Relaxed structures: NaLaZr2O6

Hydrostatic pressure was applied to NaLaZr2O6. The atoms and the lattice relaxed at each pressure.

NaLaZr2O6 (P4/mmm), at 2 GPa, relaxed in PBE (Quantum ESPRESSO):
{"group": "P4/mmm", "cell": {"a": 4.089, "c": 8.34}, "sites": [["La", "1b", 0, 0, 0.5], ["Na", "1a", 0, 0, 0], ["O", "1c", 0.5, 0.5, 0], ["O", "1d", 0.5, 0.5, 0.5], ["O", "4i", 0, 0.5, 0.2829], ["Zr", "2h", 0.5, 0.5, 0.2462]]}

NaLaZr2O6 (P4/mmm), at 6 GPa, relaxed in PBE (Quantum ESPRESSO):
{"group": "P4/mmm", "cell": {"a": 4.054, "c": 8.289}, "sites": [["La", "1b", 0, 0, 0.5], ["Na", "1a", 0, 0, 0], ["O", "1c", 0.5, 0.5, 0], ["O", "1d", 0.5, 0.5, 0.5], ["O", "4i", 0, 0.5, 0.283], ["Zr", "2h", 0.5, 0.5, 0.2456]]}
